Relaxed structures: ZrTi3O8

In ZrTi3O8, every Ti atom was replaced by Si, Ge or Hf. Each began in the structure of ZrTi3O8, and the atoms and the lattice relaxed within its symmetry.

ZrSi3O8 (Cmmm), relaxed in PBE (GPAW):
{"group": "Cmmm", "cell": {"a": 6.1, "b": 6.367, "c": 5.757}, "sites": [["O", "4i", 0, 0.1938, 0], ["O", "4j", 0, 0.1743, 0.5], ["O", "8o", 0.204, 0.5, 0.2207], ["Si", "2b", 0, 0.5, 0], ["Si", "4k", 0, 0, 0.2374], ["Zr", "2c", 0, 0.5, 0.5]]}

ZrGe3O8 (Cmmm), relaxed in PBE (GPAW):
{"group": "Cmmm", "cell": {"a": 6.429, "b": 6.562, "c": 6.027}, "sites": [["Ge", "2b", 0, 0.5, 0], ["Ge", "4k", 0, 0, 0.2424], ["O", "4i", 0, 0.1949, 0], ["O", "4j", 0, 0.1811, 0.5], ["O", "8o", 0.2004, 0.5, 0.2331], ["Zr", "2c", 0, 0.5, 0.5]]}

ZrHf3O8 (Cmmm), relaxed in PBE (GPAW):
{"group": "Cmmm", "cell": {"a": 6.906, "b": 6.913, "c": 6.489}, "sites": [["Hf", "2b", 0, 0.5, 0], ["Hf", "4k", 0, 0, 0.2498], ["O", "4i", 0, 0.1948, 0], ["O", "4j", 0, 0.1944, 0.5], ["O", "8o", 0.1947, 0.5, 0.2494], ["Zr", "2c", 0, 0.5, 0.5]]}

ZrGe3O8 (Cmmm), held on the lattice of ZrTi3O8, relaxed in PBE (GPAW):
{"group": "Cmmm", "cell": {"a": 6.626, "b": 6.682, "c": 6.098}, "sites": [["Ge", "2b", 0, 0.5, 0], ["Ge", "4k", 0, 0, 0.2425], ["O", "4i", 0, 0.1915, 0], ["O", "4j", 0, 0.1803, 0.5], ["O", "8o", 0.1976, 0.5, 0.2339], ["Zr", "2c", 0, 0.5, 0.5]]}
